Relaxed structures from a DFT study of As on Al's site in MgAl2O4 (Fd-3m)

They can include metastable forms and reference structures, such as a clean host or a free molecule. Learned potentials proposed many of the starting structures, and made any amorphous part.

A periodic cell (Al51AsMg26O104, charge +2), relaxed in r2SCAN:
182
Lattice="12.1271 4.0424 0 4.0424 0 12.1271 0 -12.1271 4.0424" pbc="T T T"
Mg 9.107 1.004 1.004
O 1.908 -2.139 1.907
O 10 -2.129 1.912
O 4.139 0.114 1.93
O 12.236 0.103 1.911
Al 2.021 -4.045 2.021
Al 8.085 -2.019 2.02
Al 6.069 -0.012 2.02
Al 12.126 2.02 2.018
O 3.931 -4.155 2.132
O 6.17 -1.912 2.129
O 7.973 -0.103 2.129
O 10.216 2.133 2.129
Mg 7.078 -5.049 3.022
Mg 3.031 -1.043 3.03
Mg 11.118 -1.013 3.041
O 6.169 -8.204 3.935
O 3.928 -5.958 3.936
O 12.021 -5.949 3.942
O 2.132 -4.157 3.94
O 10.212 -4.153 3.94
O 7.973 -1.911 3.93
O 6.172 -0.108 3.926
O 12.022 2.132 3.929
Al 8.087 -8.087 4.039
Al 2.02 -6.058 4.034
Al 10.101 -6.064 4.041
Al 4.044 -4.042 4.039
Al 12.113 -4.045 4.036
Al 6.067 -2.027 4.04
Al 8.091 -0.005 4.041
Al 10.111 2.018 4.04
O 1.93 0.114 4.14
O 4.14 -10.199 4.159
O 1.928 -7.987 4.158
O 9.994 -7.972 4.154
O 8.184 -6.174 4.156
O 5.956 -3.942 4.157
O 4.157 -2.137 4.157
O 12.243 -2.143 4.16
O 9.997 0.111 4.155
O 8.193 1.914 4.158
Mg 5.091 -7.039 5.019
Mg 13.133 1.011 5.05
Mg 1.016 -11.111 5.058
Mg 9.085 -3.033 5.056
Mg 5.09 0.976 5.087
Al 4.049 -10.156 6.015
O 5.929 -10.21 5.961
Al 1.973 -8.079 6.015
O 8.189 -7.97 5.956
O 1.917 -6.198 5.962
O 9.99 -6.176 5.954
O 4.159 -3.938 5.958
O 12.242 -3.944 5.972
O 5.954 -2.129 5.956
O 8.189 0.115 5.953
O 9.999 1.915 5.953
Al 10.11 -8.087 6.059
Al 8.092 -6.063 6.057
Al 6.065 -4.03 6.06
Al 4.042 -2.021 6.064
Al 12.113 -2.016 6.063
Al 10.106 0 6.064
Al 8.099 2.015 6.064
Al 14.146 4.03 6.068
O 2.161 -9.965 6.204
O 3.965 -8.162 6.242
O 12.025 -8.189 6.176
O 6.166 -5.959 6.2
O 7.968 -4.158 6.188
O 2.13 -1.914 6.171
O 10.213 -1.915 6.174
O 3.926 -0.105 6.17
O 12.024 -0.115 6.174
Mg 7.109 -9.133 7.038
Mg 2.995 -5.019 7.04
Mg 11.09 -5.053 7.073
Mg 7.079 -1.011 7.077
O 3.965 -9.928 8.007
O 2.199 -8.162 8.008
O 10.219 -8.195 7.97
O 7.969 -5.97 7.987
O 6.155 -4.156 7.988
O 3.927 -1.905 7.971
O 12.018 -1.914 7.97
O 10.215 -0.111 7.972
Al 1.973 -10.155 8.09
As 4.042 -8.085 8.085
Al 12.119 -8.097 8.08
Al 6.112 -6.014 8.08
Al 8.092 -4.03 8.091
Al 10.1 -2.018 8.087
Al 4.04 0 8.089
Al 12.121 0.005 8.086
Al 14.145 2.028 8.087
O 5.885 -8.008 8.162
O 4.119 -6.242 8.163
O 12.242 -6.157 8.182
O 9.992 -3.933 8.199
O 8.19 -2.132 8.199
O 5.953 0.115 8.187
O 14.04 0.108 8.201
O 12.239 1.911 8.197
Mg 9.121 -7.074 9.097
Mg 5.054 -2.998 9.098
Mg 13.103 -2.994 9.132
Mg 9.094 1.013 9.086
O 4.12 -8.008 9.927
O 12.243 -7.969 9.982
O 5.923 -6.205 9.966
O 14.046 -6.168 9.971
O 8.186 -3.938 9.994
O 9.996 -2.133 9.997
O 4.153 0.113 9.995
O 12.239 0.103 9.998
O 14.041 1.913 9.999
Al 12.119 -6.064 10.113
Al 10.101 -4.04 10.111
Al 8.085 -2.019 10.109
Al 6.063 0.003 10.107
Al 14.143 0.013 10.107
Al 12.127 2.02 10.107
O 6.167 -9.972 10.208
O 7.97 -8.184 10.198
Al 6.112 -8.092 10.154
Al 4.036 -6.014 10.155
O 10.221 -5.951 10.215
O 3.946 -4.156 10.198
O 12.022 -4.157 10.214
O 6.177 -1.902 10.221
O 14.283 -1.917 10.209
O 7.976 -0.102 10.216
O 10.212 2.129 10.215
Mg 11.126 -9.094 11.114
Mg 7.068 -5.058 11.112
Mg 11.105 -1.004 11.123
Mg 15.159 3.038 11.119
Mg 2.994 -9.131 11.151
O 7.969 -9.984 12.01
O 6.157 -8.183 12.012
O 14.255 -8.185 12.012
O 3.944 -5.971 12.011
O 12.027 -5.953 12.014
O 10.218 -4.155 12.015
O 7.975 -1.91 12.02
O 6.178 -0.102 12.024
O 14.272 -0.117 12.009
O 12.014 2.127 12.024
Al 6.064 -10.111 12.135
Al 8.098 -8.082 12.133
Al 10.109 -6.062 12.128
Al 4.046 -4.032 12.138
Al 12.124 -4.04 12.131
Al 6.064 -2.021 12.128
Al 14.143 -2.018 12.139
Al 8.082 -0.01 12.117
Al 10.111 2.018 12.115
O 4.157 -10.211 12.234
O 9.999 -7.974 12.229
O 8.19 -6.178 12.228
O 5.949 -3.94 12.231
O 14.043 -3.924 12.235
O 4.153 -2.132 12.234
O 12.241 -2.127 12.23
O 9.982 0.117 12.245
Mg 13.133 -7.077 13.147
Mg 9.095 -3.038 13.136
Mg 5.052 -7.073 13.163
O 5.95 -10.213 14.034
O 8.195 -7.973 14.032
O 9.995 -6.176 14.038
O 12.239 -3.928 14.034
Al 10.109 -8.087 14.143
Al 8.088 -6.061 14.143
Al 4.039 -10.108 14.154
Al 14.145 -4.04 14.154
O 3.932 -8.196 14.265
O 12.014 -8.199 14.262
O 6.177 -5.956 14.263
O 14.258 -5.951 14.259
Mg 7.075 -9.097 15.134

A periodic cell (Al51AsMg26O104), relaxed in r2SCAN:
182
Lattice="12.1271 4.0424 0 4.0424 0 12.1271 0 -12.1271 4.0424" pbc="T T T"
Mg 9.088 1.009 1.012
O 1.909 -2.124 1.917
O 9.991 -2.129 1.912
O 4.151 0.072 1.874
O 12.234 0.123 1.924
Al 2.022 -4.034 2.029
Al 8.083 -2.019 2.02
Al 6.062 -0.005 2.017
Al 12.122 2.025 2.029
O 3.936 -4.146 2.134
O 6.176 -1.913 2.131
O 7.972 -0.108 2.133
O 10.205 2.126 2.132
Mg 7.08 -5.046 3.034
Mg 3.032 -1.006 3.034
Mg 11.11 -1.004 3.028
O 6.179 -8.2 3.935
O 12.001 -5.956 3.914
O 3.93 -5.947 3.933
O 10.201 -4.153 3.914
O 2.132 -4.15 3.937
O 7.974 -1.912 3.931
O 6.172 -0.114 3.93
O 11.999 2.122 3.937
Al 8.087 -8.088 4.043
Al 2.016 -6.063 4.035
Al 10.098 -6.066 4.034
Al 4.043 -4.038 4.043
Al 12.103 -4.036 4.013
Al 6.064 -2.022 4.042
Al 8.081 -0.004 4.045
Al 10.094 2.013 4.043
O 4.152 -10.254 4.113
O 1.874 -7.975 4.11
O 9.995 -7.978 4.149
O 12.231 -2.12 4.143
O 8.19 -6.176 4.151
O 5.955 -3.932 4.154
O 4.153 -2.128 4.153
O 1.871 0.072 4.153
O 9.989 0.106 4.153
O 8.19 1.904 4.159
Mg 0.971 -11.154 5.015
Mg 5.066 -7.061 5.034
Mg 9.102 -3.027 5.046
Mg 13.134 1.013 5.049
Mg 5.065 0.993 5.068
O 8.194 -7.974 5.95
O 1.912 -6.196 5.95
O 9.997 -6.176 5.946
O 12.198 -3.933 5.911
Al 4 -10.163 6.005
O 5.93 -10.217 5.955
O 3.866 -8.262 5.985
Al 1.964 -8.127 6.004
O 4.157 -3.928 5.952
O 5.955 -2.126 5.952
O 8.191 0.109 5.956
O 9.995 1.906 5.956
O 2.084 -10.042 6.126
Al 10.099 -8.088 6.063
Al 8.091 -6.06 6.062
Al 6.071 -4.036 6.064
Al 4.042 -2.021 6.063
Al 12.124 -2.02 6.054
Al 10.106 0 6.063
Al 8.088 2.02 6.073
Al 14.141 4.036 6.062
O 12 -8.204 6.178
O 6.175 -5.953 6.195
O 7.983 -4.148 6.159
O 2.13 -1.916 6.174
O 10.216 -1.906 6.17
O 3.928 -0.114 6.175
O 12.021 -0.109 6.17
Mg 7.092 -9.109 7.063
Mg 11.118 -5.056 7.068
Mg 3.019 -5.035 7.059
Mg 7.077 -1.013 7.077
O 3.865 -10.183 7.908
O 1.942 -8.262 7.907
Al 1.961 -10.163 8.043
O 10.195 -8.207 7.978
O 8.015 -5.918 7.972
O 6.214 -4.114 7.973
O 3.931 -1.915 7.974
O 12.022 -1.904 7.968
O 10.223 -0.106 7.973
As 4.042 -8.085 8.084
Al 12.097 -8.106 8.096
Al 6.123 -6.007 8.126
Al 8.114 -4.022 8.074
Al 10.117 -2.013 8.083
Al 4.041 -0.005 8.084
Al 12.131 0.004 8.081
Al 14.148 2.023 8.084
O 12.195 -6.21 8.196
O 10.016 -3.921 8.191
O 8.212 -2.122 8.189
O 5.952 0.107 8.19
O 14.04 0.114 8.196
O 12.238 1.912 8.195
O 6.14 -7.909 8.262
O 4.221 -5.983 8.262
Mg 9.092 -7.072 9.101
Mg 5.053 -3.036 9.092
Mg 13.12 -3.018 9.106
Mg 9.102 1.004 9.099
O 12.229 -7.98 10.009
O 14.037 -6.174 9.974
O 6.001 -6.128 10.043
O 8.212 -3.923 9.991
O 10.007 -2.127 9.994
O 4.149 0.103 9.993
O 12.241 0.108 9.993
O 14.035 1.914 9.995
Al 12.12 -6.068 10.107
Al 10.113 -4.039 10.106
Al 8.09 -2.025 10.098
Al 6.062 -0.009 10.099
Al 14.151 0.005 10.109
Al 12.128 2.019 10.107
O 6.173 -9.974 10.22
Al 6.12 -8.043 10.165
O 4.218 -7.909 10.183
Al 4.085 -6.007 10.163
O 10.214 -5.952 10.223
O 12.018 -4.153 10.219
O 6.175 -1.918 10.21
O 14.282 -1.91 10.214
O 7.977 -0.123 10.203
O 10.221 2.129 10.215
O 8.012 -8.194 10.258
O 3.934 -4.114 10.253
Mg 3.018 -9.109 11.136
Mg 11.11 -9.101 11.123
Mg 11.124 -1.009 11.114
Mg 15.155 3.028 11.113
Mg 7.113 -5.015 11.154
O 7.98 -10.008 12.027
O 14.257 -8.195 12.015
O 12.021 -5.951 12.018
O 10.216 -4.149 12.019
O 7.979 -1.925 12.006
O 6.173 -0.123 12.003
O 14.247 -0.105 12.02
O 12.017 2.128 12.019
Al 6.068 -10.107 12.135
O 6.211 -8.195 12.059
Al 10.113 -6.061 12.135
O 3.933 -5.916 12.056
Al 12.124 -4.039 12.126
Al 6.064 -2.021 12.127
Al 14.149 -2.015 12.131
Al 8.092 -0.024 12.103
Al 10.106 2.015 12.123
O 4.154 -10.223 12.237
Al 8.108 -8.091 12.156
Al 4.036 -4.018 12.15
O 14.032 -3.927 12.234
O 4.149 -2.117 12.248
O 12.238 -2.128 12.234
O 10.007 0.105 12.233
O 10.01 -7.975 12.255
O 8.21 -6.171 12.255
O 5.955 -3.919 12.251
Mg 5.055 -7.07 13.138
Mg 13.132 -7.081 13.135
Mg 9.099 -3.028 13.141
O 5.95 -10.225 14.041
O 10.005 -6.171 14.049
O 12.232 -3.929 14.033
Al 4.036 -10.111 14.141
O 8.208 -7.974 14.058
Al 14.139 -4.044 14.138
O 3.919 -8.195 14.239
Al 10.115 -8.084 14.158
Al 8.091 -6.058 14.156
O 14.249 -5.956 14.247
O 12.022 -8.198 14.263
O 6.176 -5.945 14.256
Mg 7.071 -9.099 15.158

A periodic cell (Al51AsMg26O104, charge -2), relaxed in r2SCAN:
182
Lattice="12.1271 4.0424 0 4.0424 0 12.1271 0 -12.1271 4.0424" pbc="T T T"
Mg 9.045 1.035 1.033
O 4.205 -0.067 1.708
O 9.998 -2.14 1.928
O 1.934 -2.076 1.961
Al 8.095 -2.027 2.029
Al 6.065 -0.03 1.981
O 12.24 0.158 1.976
O 3.948 -4.14 2.149
Al 2.04 -3.99 2.061
O 6.203 -1.932 2.126
O 7.969 -0.119 2.136
O 10.179 2.129 2.146
Al 12.136 2.055 2.075
Mg 7.082 -5.042 3.043
Mg 11.107 -0.994 3.037
Mg 3.087 -0.817 3.1
O 6.159 -8.201 3.945
O 3.942 -5.955 3.95
O 11.996 -5.973 3.893
O 10.216 -4.163 3.9
O 7.978 -1.91 3.934
O 6.164 -0.109 3.923
Al 8.072 -8.09 4.041
Al 2.029 -6.071 4.046
Al 10.101 -6.079 4.024
O 2.141 -4.151 3.953
Al 12.116 -4.044 4.005
Al 6.052 -2.004 4.038
Al 10.048 2.006 4.044
O 11.931 2.099 3.969
O 4.158 -10.309 4.061
O 1.873 -7.98 4.097
O 9.988 -7.993 4.142
O 8.195 -6.189 4.139
Al 4.048 -4.028 4.062
O 5.959 -3.917 4.143
O 4.146 -2.114 4.149
O 12.24 -2.115 4.137
Al 8.049 -0.003 4.052
O 1.702 -0.055 4.221
O 9.96 0.101 4.156
O 8.148 1.91 4.16
Mg 0.93 -11.222 4.97
Mg 9.143 -3.008 5.019
Mg 13.145 1.031 5.046
Mg 4.983 1.075 4.998
Mg 5.029 -7.096 5.105
O 5.923 -10.256 5.945
O 3.853 -8.412 5.944
O 8.169 -7.978 5.949
O 10.001 -6.192 5.933
O 4.165 -3.929 5.949
O 12.197 -3.937 5.893
O 5.961 -2.112 5.928
Al 3.955 -10.28 5.989
O 2.004 -10.09 6.045
Al 1.976 -8.19 6.009
O 1.933 -6.221 5.957
Al 6.105 -4.011 6.049
Al 12.154 -2.027 6.05
O 8.179 0.107 5.966
O 9.966 1.899 5.962
Al 10.075 -8.099 6.067
Al 8.09 -6.052 6.056
O 8.043 -4.152 6.089
Al 4.042 -2.023 6.064
Al 10.106 0 6.064
Al 14.106 4.01 6.077
O 11.962 -8.201 6.209
O 6.178 -5.918 6.193
O 2.125 -1.932 6.2
O 10.245 -1.899 6.165
O 3.919 -0.117 6.179
O 12.032 -0.108 6.161
Mg 7.007 -9.072 7.096
Mg 3.101 -5.123 7.13
Mg 11.15 -5.082 7.054
Mg 7.067 -1.032 7.082
O 3.656 -10.841 7.7
O 1.898 -8.41 7.887
O 8.062 -5.877 7.947
O 6.383 -3.989 7.905
Al 1.948 -10.276 8.008
O 10.14 -8.214 7.995
Al 8.194 -4 8.02
O 3.938 -1.932 7.979
O 12.064 -1.911 7.967
O 10.252 -0.102 7.97
As 4.04 -8.081 8.082
Al 12.018 -8.129 8.149
Al 10.165 -2.007 8.083
Al 4.036 -0.019 8.066
Al 12.163 0.002 8.075
Al 14.159 2.001 8.09
O 12.149 -6.252 8.223
Al 6.137 -5.895 8.163
O 10.072 -3.914 8.173
O 8.281 -2.1 8.16
O 5.943 0.107 8.176
O 14.047 0.106 8.204
O 12.234 1.908 8.193
O 6.182 -7.761 8.281
O 4.429 -5.328 8.471
Mg 4.994 -3.234 9.024
Mg 9.063 -7.046 9.116
Mg 13.203 -3.056 9.074
Mg 9.105 0.993 9.09
O 14.035 -6.211 9.977
O 8.25 -3.927 9.96
O 10.033 -2.13 9.981
O 4.138 0.097 9.979
O 12.243 0.117 9.992
O 14.009 1.93 10.002
Al 8.057 -10.101 10.119
O 12.169 -7.977 10.08
O 6.082 -6.081 10.125
Al 12.122 -6.077 10.113
Al 10.137 -4.03 10.102
Al 8.078 -2.056 10.054
Al 6.045 -0.053 10.068
Al 14.146 0.028 10.146
Al 12.116 2.025 10.098
O 6.15 -9.951 10.212
Al 6.106 -7.981 10.161
O 4.232 -7.758 10.23
Al 4.129 -5.892 10.182
O 10.211 -5.937 10.237
O 12.042 -4.151 10.22
O 6.148 -1.973 10.164
O 14.289 -1.873 10.226
O 7.97 -0.159 10.15
O 10.213 2.138 10.199
O 8.013 -8.191 10.275
O 3.878 -3.978 10.421
Mg 3.056 -9.075 11.065
Mg 11.165 -1.036 11.095
Mg 15.165 3.003 11.107
Mg 11.069 -9.121 11.151
Mg 7.156 -4.948 11.198
O 7.977 -1.973 11.939
O 7.972 -10.013 12.032
O 14.252 -8.213 12.026
O 12.016 -5.941 12.03
O 10.223 -4.136 12.027
O 6.175 -0.155 11.959
Al 8.118 -0.069 12.027
O 11.999 2.14 12.01
Al 6.055 -10.1 12.123
O 6.212 -8.192 12.074
Al 10.111 -6.051 12.146
O 3.925 -5.861 12.11
Al 12.139 -4.039 12.128
Al 6.063 -2.019 12.121
Al 14.162 -2.004 12.139
O 14.194 -0.099 12.084
Al 10.09 2.001 12.115
O 4.142 -10.219 12.22
Al 8.095 -8.084 12.163
Al 4.006 -3.977 12.229
O 14.052 -3.929 12.225
O 12.254 -2.143 12.245
O 10.061 0.097 12.173
O 9.994 -7.967 12.269
O 8.216 -6.155 12.276
O 5.953 -3.889 12.297
O 4.152 -2.07 12.315
Mg 13.13 -7.087 13.126
Mg 5.061 -7.049 13.133
Mg 9.09 -3.004 13.146
O 5.945 -10.243 14.027
O 12.248 -3.941 14.037
Al 4.037 -10.118 14.123
O 8.197 -7.972 14.068
O 10.005 -6.166 14.062
Al 14.153 -4.053 14.126
O 3.93 -8.2 14.229
Al 10.101 -8.076 14.17
Al 8.089 -6.053 14.173
O 14.248 -5.963 14.235
O 12.006 -8.189 14.26
O 6.181 -5.93 14.27
Mg 7.065 -9.124 15.163

A periodic cell (Al51AsMg26O104, charge -4), relaxed in r2SCAN:
182
Lattice="12.1271 4.0424 0 4.0424 0 12.1271 0 -12.1271 4.0424" pbc="T T T"
Mg 9.037 1.034 1.03
O 4.205 -0.074 1.707
O 5.986 1.771 1.793
O 9.984 -2.148 1.915
Al 6.077 -0.054 1.939
O 1.929 -2.067 1.967
Al 8.096 -2.034 2.019
O 12.234 0.172 1.971
Al 2.038 -3.991 2.064
O 6.205 -1.938 2.114
O 7.983 -0.142 2.122
O 10.173 2.123 2.141
Al 12.125 2.055 2.075
O 3.95 -4.14 2.151
Mg 11.082 -0.974 3.005
Mg 7.083 -5.04 3.057
Mg 3.074 -0.792 3.1
O 6.188 -8.217 3.932
O 11.981 -5.971 3.865
O 10.191 -4.159 3.856
O 2.143 -4.145 3.949
O 7.975 -1.9 3.922
O 6.16 -0.105 3.902
O 4.196 -10.394 3.989
Al 8.081 -8.094 4.046
O 1.764 -7.944 4.008
Al 2.013 -6.076 4.032
Al 10.104 -6.083 4.004
O 3.949 -5.955 3.966
Al 12.071 -4.014 3.956
Al 6.05 -1.989 4.024
Al 8.039 0.017 4.038
Al 10.025 2.018 4.037
O 11.921 2.098 3.969
O 10.003 -8 4.133
O 8.221 -6.182 4.118
Al 4.054 -4.033 4.065
O 5.964 -3.884 4.123
O 4.143 -2.103 4.14
O 12.199 -2.07 4.114
O 9.949 0.111 4.145
O 8.13 1.921 4.149
O 1.696 -0.048 4.223
Mg 0.888 -11.251 4.942
Mg 9.174 -2.974 4.99
Mg 13.148 1.038 5.038
Mg 5.069 -7.141 5.198
O 3.63 -8.507 5.569
O 12.123 -3.91 5.823
O 8.194 -7.964 5.938
O 1.898 -6.213 5.925
O 10.033 -6.175 5.913
O 4.178 -3.916 5.946
O 5.965 -2.092 5.917
Al 3.971 -10.27 5.971
Al 1.898 -8.22 5.995
Al 8.128 -6.01 6.038
Al 6.139 -3.983 6.031
Al 4.052 -2.01 6.05
Al 12.143 -2.014 6.026
O 8.178 0.11 5.956
O 9.967 1.895 5.956
O 1.923 -10.161 6.053
Al 10.066 -8.092 6.07
O 6.283 -5.814 6.116
O 8.085 -4.075 6.08
Al 10.102 0.012 6.058
Al 14.116 4.03 6.061
O 11.943 -8.214 6.206
O 2.14 -1.924 6.183
O 10.24 -1.872 6.163
O 3.936 -0.097 6.16
O 12.029 -0.091 6.152
Mg 6.911 -9.026 7.053
Mg 3.145 -5.187 7.091
Mg 11.191 -5.066 7.062
Mg 7.073 -1.02 7.077
As 4.644 -8.083 7.467
O 3.635 -10.77 7.708
O 1.723 -8.4 7.799
O 8.123 -5.807 7.911
O 6.38 -3.982 7.899
Al 1.925 -10.207 7.981
O 10.123 -8.217 7.999
Al 8.207 -3.976 7.996
O 3.953 -1.929 7.966
O 12.065 -1.9 7.957
O 10.259 -0.095 7.971
Al 6.155 -5.903 8.141
Al 10.173 -2 8.079
Al 4.047 -0.012 8.054
Al 12.18 -0.003 8.055
Al 14.176 1.994 8.067
Al 12.009 -8.13 8.155
O 12.107 -6.283 8.239
O 10.091 -3.893 8.166
O 8.282 -2.089 8.155
O 5.949 0.099 8.185
O 14.072 0.092 8.174
O 12.253 1.905 8.173
O 6.521 -7.674 8.498
O 4.42 -5.405 8.48
Mg 5.009 -10.984 9.001
Mg 4.994 -3.252 9.027
Mg 13.226 -3.084 9.047
Mg 8.957 -7.077 9.095
Mg 9.111 0.968 9.121
O 14.018 -6.197 9.975
O 8.255 -3.926 9.954
Al 8.072 -2.071 10.046
O 10.032 -2.138 9.973
O 4.138 0.09 9.976
O 12.265 0.109 9.964
O 14.029 1.918 9.973
Al 8.056 -10.092 10.131
O 12.174 -7.989 10.094
Al 12.1 -6.088 10.103
Al 10.135 -4.046 10.085
O 7.962 -0.198 10.143
Al 6.044 -0.058 10.071
Al 14.165 0.005 10.122
Al 12.141 2.021 10.081
Al 6.11 -7.954 10.238
Al 4.15 -5.972 10.189
O 6.064 -6.015 10.203
O 10.178 -5.959 10.233
O 12.028 -4.155 10.214
O 6.138 -1.989 10.164
O 14.288 -1.892 10.223
O 10.248 2.123 10.18
O 6.172 -9.957 10.25
O 8.085 -8.22 10.384
O 4.306 -7.777 10.393
O 3.876 -3.991 10.412
Mg 3.076 -9.064 11.04
Mg 11.198 -1.062 11.053
Mg 15.161 2.994 11.093
Mg 11.058 -9.124 11.152
Mg 7.185 -4.929 11.233
O 7.969 -1.996 11.94
O 14.266 -8.214 12.012
O 12.007 -5.948 12.021
O 10.214 -4.141 12.019
O 6.168 -0.169 11.954
Al 8.132 -0.1 12.017
O 12.032 2.126 11.977
O 7.989 -10.055 12.065
O 6.27 -8.215 12.145
Al 10.107 -6.061 12.147
O 3.902 -5.838 12.144
Al 12.13 -4.048 12.11
Al 6.055 -2.03 12.126
Al 14.16 -2.009 12.127
O 14.179 -0.095 12.068
O 10.066 0.017 12.125
Al 10.114 1.959 12.081
O 4.154 -10.227 12.223
Al 6.078 -10.106 12.152
Al 8.126 -8.115 12.22
Al 4 -3.982 12.218
O 14.031 -3.942 12.207
O 12.251 -2.154 12.232
O 10.023 -7.974 12.308
O 8.228 -6.16 12.309
O 5.952 -3.886 12.31
O 4.141 -2.074 12.309
Mg 5.057 -7.058 13.1
Mg 13.132 -7.093 13.103
Mg 9.093 -3.014 13.147
O 12.232 -3.947 14.021
O 5.955 -10.247 14.062
Al 4.041 -10.115 14.111
O 8.222 -7.983 14.11
O 10.019 -6.161 14.073
Al 14.137 -4.068 14.092
O 3.897 -8.198 14.184
Al 10.124 -8.075 14.193
Al 8.1 -6.064 14.201
O 14.243 -5.974 14.212
O 12.033 -8.194 14.254
O 6.181 -5.919 14.255
Mg 7.085 -9.1 15.273

A periodic cell (Al51AsMg26O104, charge -3, atomic moments summing to 0.6 μB), relaxed in r2SCAN:
182
Lattice="12.1271 4.0424 0 4.0424 0 12.1271 0 -12.1271 4.0424" pbc="T T T"
Mg 9.028 1.052 1.052
O 4.206 -0.047 1.713
O 9.982 -2.13 1.93
O 1.944 -2.063 1.957
Al 8.083 -2.024 2.032
Al 6.053 -0.012 1.991
O 12.251 0.184 1.981
O 3.954 -4.137 2.149
Al 2.047 -3.986 2.055
O 6.193 -1.923 2.138
O 7.956 -0.114 2.145
O 10.183 2.131 2.146
Al 12.142 2.063 2.076
Mg 11.106 -0.979 3.013
Mg 7.086 -5.038 3.052
Mg 3.097 -0.808 3.092
O 3.942 -5.953 3.947
O 11.992 -5.971 3.867
O 10.203 -4.158 3.869
O 2.144 -4.147 3.943
O 7.969 -1.909 3.939
O 6.152 -0.102 3.937
O 4.171 -10.307 4.045
O 6.168 -8.193 3.953
Al 8.076 -8.085 4.049
Al 2.022 -6.069 4.028
Al 10.106 -6.072 4.019
Al 12.102 -4.027 3.965
Al 6.047 -2.001 4.047
Al 10.042 2.001 4.04
O 11.933 2.091 3.969
O 1.849 -7.971 4.051
O 9.994 -7.989 4.145
O 8.204 -6.185 4.14
Al 4.047 -4.034 4.066
O 5.956 -3.917 4.15
O 12.235 -2.09 4.109
Al 8.041 0 4.057
O 4.142 -2.116 4.153
O 1.714 -0.059 4.213
O 9.957 0.098 4.15
O 8.145 1.906 4.158
Mg 0.914 -11.236 4.943
Mg 9.15 -3.01 5.013
Mg 13.145 1.022 5.044
Mg 4.969 1.095 5.025
Mg 5.011 -7.115 5.129
O 12.156 -3.923 5.815
O 5.926 -10.237 5.945
O 3.799 -8.377 5.912
O 1.921 -6.216 5.934
O 10.019 -6.182 5.932
O 5.955 -2.118 5.935
Al 3.95 -10.211 5.986
O 2.016 -10.139 5.995
Al 1.973 -8.209 5.956
O 8.178 -7.974 5.952
O 4.159 -3.939 5.957
Al 12.156 -2.034 6.033
O 8.184 0.1 5.964
O 9.97 1.885 5.959
Al 10.078 -8.092 6.074
Al 8.102 -6.048 6.057
O 8.043 -4.15 6.081
Al 6.103 -4.026 6.059
Al 4.04 -2.031 6.068
Al 10.109 -0.006 6.06
Al 14.09 3.994 6.081
O 11.962 -8.206 6.207
O 6.186 -5.931 6.19
O 2.124 -1.944 6.201
O 10.247 -1.897 6.16
O 3.912 -0.125 6.176
O 12.033 -0.11 6.161
Mg 6.986 -9.041 7.117
Mg 3.079 -5.146 7.144
Mg 11.213 -5.068 7.06
Mg 7.072 -1.037 7.08
O 3.681 -10.761 7.698
O 13.752 -4.443 7.742
O 8.081 -5.875 7.936
O 6.387 -4.004 7.903
Al 1.929 -10.291 7.996
O 10.132 -8.232 7.995
Al 8.198 -4.007 8.017
O 3.943 -1.938 7.98
O 12.075 -1.913 7.964
O 10.259 -0.106 7.969
Al 10.179 -2.014 8.078
Al 4.038 -0.017 8.06
Al 12.168 -0.007 8.078
Al 14.163 1.995 8.094
Al 12.012 -8.151 8.159
O 12.104 -6.312 8.236
Al 6.147 -5.955 8.169
O 10.082 -3.916 8.165
O 8.289 -2.102 8.153
O 5.947 0.104 8.169
O 14.052 0.105 8.214
O 12.238 1.903 8.196
O 6.214 -7.788 8.337
O 4.438 -5.399 8.447
As 3.531 -8.079 8.592
Mg 5.013 -3.241 9.017
Mg 9.061 -7.052 9.108
Mg 13.256 -3.057 9.078
Mg 9.123 0.984 9.101
O 13.973 -6.267 10.006
O 8.269 -3.919 9.956
Al 8.091 -2.054 10.049
O 10.044 -2.125 9.975
O 4.14 0.095 9.97
O 12.24 0.128 9.996
O 14.011 1.934 10.004
Al 8.064 -10.105 10.123
O 12.153 -8.024 10.081
Al 12.106 -6.101 10.114
O 6.133 -6.027 10.116
Al 10.15 -4.031 10.093
O 7.979 -0.162 10.15
Al 6.052 -0.052 10.057
Al 12.118 2.029 10.101
O 6.17 -9.953 10.224
Al 6.159 -7.955 10.165
Al 4.146 -5.87 10.202
O 10.204 -5.943 10.243
O 12.041 -4.155 10.215
O 6.161 -1.971 10.159
Al 14.143 0.041 10.167
O 10.223 2.143 10.203
O 8.058 -8.2 10.301
O 14.265 -1.817 10.291
O 3.89 -3.97 10.411
O 4.375 -7.676 10.502
Mg 3.05 -9.068 11.011
Mg 11.169 -1.032 11.095
Mg 15.164 3.01 11.103
Mg 11.056 -9.141 11.162
Mg 7.189 -4.928 11.213
O 7.99 -1.966 11.939
O 6.18 -0.158 11.943
O 7.999 -10.035 12.036
O 14.253 -8.228 12.03
O 12.008 -5.942 12.033
O 10.224 -4.129 12.023
Al 8.123 -0.057 12.033
O 12.002 2.148 12.012
Al 6.069 -10.094 12.122
O 6.283 -8.204 12.115
Al 12.143 -4.033 12.116
Al 6.078 -2.017 12.119
O 14.197 -0.047 12.104
Al 10.094 2.009 12.12
O 4.143 -10.22 12.204
Al 8.126 -8.097 12.182
Al 10.115 -6.046 12.152
O 3.914 -5.794 12.16
Al 4.005 -3.948 12.233
O 14.046 -3.919 12.218
Al 14.159 -1.976 12.154
O 10.068 0.102 12.178
O 10.013 -7.967 12.287
O 8.232 -6.155 12.288
O 5.964 -3.876 12.297
O 4.163 -2.053 12.309
O 12.243 -2.131 12.256
Mg 5.058 -7.055 13.074
Mg 13.13 -7.088 13.114
Mg 9.097 -2.999 13.149
O 5.949 -10.247 14.023
O 12.238 -3.938 14.031
Al 4.035 -10.113 14.101
O 8.221 -7.971 14.085
O 10.014 -6.16 14.069
Al 14.144 -4.052 14.104
O 3.921 -8.193 14.198
Al 10.114 -8.068 14.185
Al 8.092 -6.055 14.177
O 14.245 -5.965 14.222
O 12.017 -8.185 14.265
O 6.182 -5.927 14.25
Mg 7.069 -9.119 15.163
